Relaxed structures: InGaO3

Shear strain was applied to InGaO3 between [1-100] and [0001]. The strain is the decrease of the right angle between them, in hundredths of a radian. Only the atoms relaxed in the strained cells.

InGaO3 (P63/mmc), relaxed in SOGGA (VASP):
{"group": "P6_3/mmc", "cell": {"a": 3.323, "c": 12.036}, "sites": [["Ga", "2c", "1/3", "2/3", 0.25], ["In", "2a", 0, 0, 0], ["O", "2b", 0, 0, 0.25], ["O", "4f", "1/3", "2/3", 0.0873]]}

InGaO3 (P63/mmc), +0.75% shear strain between [1-100] and [0001], relaxed in HSE06 (VASP):
{"group": "C2/m", "cell": {"a": 5.751, "b": 3.32, "c": 12.059, "beta": 90.43}, "sites": [["Ga", "4i", 0.1667, 0.5, 0.25], ["In", "2a", 0, 0, 0], ["In", "2c", 0, 0, 0.5], ["O", "4i", 0, 0, 0.25], ["O", "4i", 0.1663, 0.5, 0.4128], ["O", "4i", 0.1671, 0.5, 0.0872]]}

InGaO3 (P63/mmc), +0.75% shear strain between [1-100] and [0001], relaxed in PBEsol (Quantum ESPRESSO):
{"group": "C2/m", "cell": {"a": 5.758, "b": 3.324, "c": 12.038, "beta": 90.43}, "sites": [["Ga", "4i", 0.1667, 0.5, 0.25], ["In", "2a", 0, 0, 0], ["In", "2c", 0, 0, 0.5], ["O", "4i", 0, 0, 0.25], ["O", "4i", 0.1662, 0.5, 0.4131], ["O", "4i", 0.1671, 0.5, 0.0869]]}

InGaO3 (P63/mmc), +0.75% shear strain between [1-100] and [0001], relaxed in r2SCAN (VASP):
{"group": "C2/m", "cell": {"a": 5.765, "b": 3.329, "c": 12.072, "beta": 90.43}, "sites": [["Ga", "4i", 0.1667, 0.5, 0.25], ["In", "2a", 0, 0, 0], ["In", "2c", 0, 0, 0.5], ["O", "4i", 0, 0, 0.25], ["O", "4i", 0.1663, 0.5, 0.4126], ["O", "4i", 0.1671, 0.5, 0.0874]]}

InGaO3 (P63/mmc), +0.75% shear strain between [1-100] and [0001], relaxed in SOGGA (VASP):
{"group": "C2/m", "cell": {"a": 5.756, "b": 3.323, "c": 12.036, "beta": 90.43}, "sites": [["Ga", "4i", 0.1667, 0.5, 0.25], ["In", "2a", 0, 0, 0], ["In", "2c", 0, 0, 0.5], ["O", "4i", 0, 0, 0.25], ["O", "4i", 0.1662, 0.5, 0.4127], ["O", "4i", 0.1671, 0.5, 0.0873]]}

InGaO3 (P63/mmc), +1.5% shear strain between [1-100] and [0001], relaxed in HSE06 (VASP):
{"group": "C2/m", "cell": {"a": 5.751, "b": 3.32, "c": 12.06, "beta": 90.86}, "sites": [["Ga", "4i", 0.1667, 0.5, 0.25], ["In", "2a", 0, 0, 0], ["In", "2c", 0, 0, 0.5], ["O", "4i", 0.0001, 0, 0.25], ["O", "4i", 0.1659, 0.5, 0.4128], ["O", "4i", 0.1674, 0.5, 0.0872]]}

InGaO3 (P63/mmc), +1.5% shear strain between [1-100] and [0001], relaxed in PBEsol (Quantum ESPRESSO):
{"group": "C2/m", "cell": {"a": 5.758, "b": 3.324, "c": 12.038, "beta": 90.86}, "sites": [["Ga", "4i", 0.1667, 0.5, 0.25], ["In", "2a", 0, 0, 0], ["In", "2c", 0, 0, 0.5], ["O", "4i", 0.0001, 0, 0.25], ["O", "4i", 0.1658, 0.5, 0.4131], ["O", "4i", 0.1675, 0.5, 0.0869]]}

InGaO3 (P63/mmc), +1.5% shear strain between [1-100] and [0001], relaxed in r2SCAN (VASP):
{"group": "C2/m", "cell": {"a": 5.766, "b": 3.329, "c": 12.072, "beta": 90.86}, "sites": [["Ga", "4i", 0.1666, 0.5, 0.25], ["In", "2a", 0, 0, 0], ["In", "2c", 0, 0, 0.5], ["O", "4i", 0, 0, 0.25], ["O", "4i", 0.1658, 0.5, 0.4125], ["O", "4i", 0.1675, 0.5, 0.0874]]}

InGaO3 (P63/mmc), +1.5% shear strain between [1-100] and [0001], relaxed in SOGGA (VASP):
{"group": "C2/m", "cell": {"a": 5.756, "b": 3.323, "c": 12.036, "beta": 90.86}, "sites": [["Ga", "4i", 0.1667, 0.5, 0.25], ["In", "2a", 0, 0, 0], ["In", "2c", 0, 0, 0.5], ["O", "4i", 0.0001, 0, 0.25], ["O", "4i", 0.1657, 0.5, 0.4127], ["O", "4i", 0.1676, 0.5, 0.0873]]}

InGaO3 (P63/mmc), +2.25% shear strain between [1-100] and [0001], relaxed in HSE06 (VASP):
{"group": "C2/m", "cell": {"a": 5.751, "b": 3.32, "c": 12.06, "beta": 91.29}, "sites": [["Ga", "4i", 0.1668, 0.5, 0.25], ["In", "2a", 0, 0, 0], ["In", "2c", 0, 0, 0.5], ["O", "4i", 0.0001, 0, 0.25], ["O", "4i", 0.1655, 0.5, 0.4128], ["O", "4i", 0.1678, 0.5, 0.0872]]}

InGaO3 (P63/mmc), +2.25% shear strain between [1-100] and [0001], relaxed in PBEsol (Quantum ESPRESSO):
{"group": "C2/m", "cell": {"a": 5.759, "b": 3.324, "c": 12.039, "beta": 91.29}, "sites": [["Ga", "4i", 0.1668, 0.5, 0.25], ["In", "2a", 0, 0, 0], ["In", "2c", 0, 0, 0.5], ["O", "4i", 0.0002, 0, 0.25], ["O", "4i", 0.1654, 0.5, 0.4131], ["O", "4i", 0.1679, 0.5, 0.0869]]}

InGaO3 (P63/mmc), +2.25% shear strain between [1-100] and [0001], relaxed in r2SCAN (VASP):
{"group": "C2/m", "cell": {"a": 5.766, "b": 3.329, "c": 12.073, "beta": 91.29}, "sites": [["Ga", "4i", 0.1666, 0.5, 0.25], ["In", "2a", 0, 0, 0], ["In", "2c", 0, 0, 0.5], ["O", "4i", 0, 0, 0.25], ["O", "4i", 0.1654, 0.5, 0.4125], ["O", "4i", 0.1678, 0.5, 0.0874]]}

InGaO3 (P63/mmc), +2.25% shear strain between [1-100] and [0001], relaxed in SOGGA (VASP):
{"group": "C2/m", "cell": {"a": 5.756, "b": 3.323, "c": 12.037, "beta": 91.29}, "sites": [["Ga", "4i", 0.1668, 0.5, 0.25], ["In", "2a", 0, 0, 0], ["In", "2c", 0, 0, 0.5], ["O", "4i", 0.0001, 0, 0.25], ["O", "4i", 0.1652, 0.5, 0.4126], ["O", "4i", 0.168, 0.5, 0.0874]]}
